Relaxed structures: Si

Films of Si with (001) faces were cut to different thicknesses. Hydrogen caps every broken bond. The in-plane lattice was held at the bulk's, and all atoms relaxed.

The (001) surface of Si (Fd-3m), 5.4 Å film, hydrogen-capped, relaxed in PBEsol (GPAW):
8
Lattice="3.8468 0 0 0 3.8468 0 0 0 18.7777" pbc="T T F"
H 0 1.157 6.442
H 0 2.69 6.442
Si 0 0 7.375
Si 1.923 0 8.71
Si 1.923 1.923 10.068
Si 0 1.923 11.403
H 0 0.766 12.336
H 0 3.081 12.336

The (001) surface of Si (Fd-3m), 5.4 Å film, hydrogen-capped, relaxed in LDA (SIESTA):
8
Lattice="3.8352 0 0 0 3.8352 0 0 0 18.7777" pbc="T T F"
H 0 1.172 6.446
H 0 2.663 6.446
Si 0 0 7.383
Si 1.918 0 8.713
Si 1.918 1.918 10.064
Si 0 1.918 11.395
H 0 0.745 12.332
H 0 3.09 12.332

The (001) surface of Si (Fd-3m), 10.9 Å film, hydrogen-capped, relaxed in PBEsol (GPAW):
12
Lattice="3.8468 0 0 0 3.8468 0 0 0 24.2181" pbc="T T F"
H 0 1.158 6.444
H 0 2.689 6.444
Si 0 0 7.377
Si 1.923 0 8.714
Si 1.923 1.923 10.073
Si 0 1.923 11.43
Si 0 0 12.788
Si 1.923 0 14.145
Si 1.923 1.923 15.504
Si 0 1.923 16.841
H 0 0.766 17.774
H 0 3.081 17.774

The (001) surface of Si (Fd-3m), 10.9 Å film, hydrogen-capped, relaxed in LDA (SIESTA):
12
Lattice="3.8352 0 0 0 3.8352 0 0 0 24.2181" pbc="T T F"
H 0 1.173 6.455
H 0 2.663 6.455
Si 0 0 7.393
Si 1.918 0 8.726
Si 1.918 1.918 10.079
Si 0 1.918 11.432
Si 0 0 12.786
Si 1.918 0 14.139
Si 1.918 1.918 15.492
Si 0 1.918 16.825
H 0 0.745 17.763
H 0 3.09 17.763

The (001) surface of Si (Fd-3m), 16.3 Å film, hydrogen-capped, relaxed in PBEsol (GPAW):
16
Lattice="3.8468 0 0 0 3.8468 0 0 0 29.6586" pbc="T T F"
H 0 1.158 6.445
H 0 2.689 6.445
Si 0 0 7.379
Si 1.923 0 8.715
Si 1.923 1.923 10.075
Si 0 1.923 11.432
Si 0 0 12.791
Si 1.923 0 14.15
Si 1.923 1.923 15.509
Si 0 1.923 16.868
Si 0 0 18.227
Si 1.923 0 19.584
Si 1.923 1.923 20.943
Si 0 1.923 22.28
H 0 0.766 23.214
H 0 3.081 23.214

The (001) surface of Si (Fd-3m), 16.3 Å film, hydrogen-capped, relaxed in LDA (SIESTA):
16
Lattice="3.8352 0 0 0 3.8352 0 0 0 29.6586" pbc="T T F"
H 0 1.173 6.466
H 0 2.663 6.466
Si 0 0 7.404
Si 1.918 0 8.737
Si 1.918 1.918 10.09
Si 0 1.918 11.443
Si 0 0 12.797
Si 1.918 0 14.152
Si 1.918 1.918 15.507
Si 0 1.918 16.861
Si 0 0 18.215
Si 1.918 0 19.568
Si 1.918 1.918 20.922
Si 0 1.918 22.255
H 0 0.745 23.192
H 0 3.09 23.192

The (001) surface of Si (Fd-3m), 21.8 Å film, hydrogen-capped, relaxed in PBEsol (GPAW):
20
Lattice="3.8468 0 0 0 3.8468 0 0 0 35.099" pbc="T T F"
H 0 1.158 6.446
H 0 2.689 6.446
Si 0 0 7.38
Si 1.923 0 8.717
Si 1.923 1.923 10.076
Si 0 1.923 11.433
Si 0 0 12.792
Si 1.923 0 14.151
Si 1.923 1.923 15.51
Si 0 1.923 16.87
Si 0 0 18.229
Si 1.923 0 19.589
Si 1.923 1.923 20.948
Si 0 1.923 22.307
Si 0 0 23.666
Si 1.923 0 25.023
Si 1.923 1.923 26.382
Si 0 1.923 27.719
H 0 0.766 28.653
H 0 3.081 28.653

The (001) surface of Si (Fd-3m), 21.8 Å film, hydrogen-capped, relaxed in LDA (SIESTA):
20
Lattice="3.8352 0 0 0 3.8352 0 0 0 35.099" pbc="T T F"
H 0 1.172 6.475
H 0 2.663 6.475
Si 0 0 7.413
Si 1.918 0 8.746
Si 1.918 1.918 10.099
Si 0 1.918 11.452
Si 0 0 12.807
Si 1.918 0 14.162
Si 1.918 1.918 15.517
Si 0 1.918 16.872
Si 0 0 18.227
Si 1.918 0 19.582
Si 1.918 1.918 20.937
Si 0 1.918 22.292
Si 0 0 23.647
Si 1.918 0 25
Si 1.918 1.918 26.353
Si 0 1.918 27.686
H 0 0.745 28.624
H 0 3.09 28.624
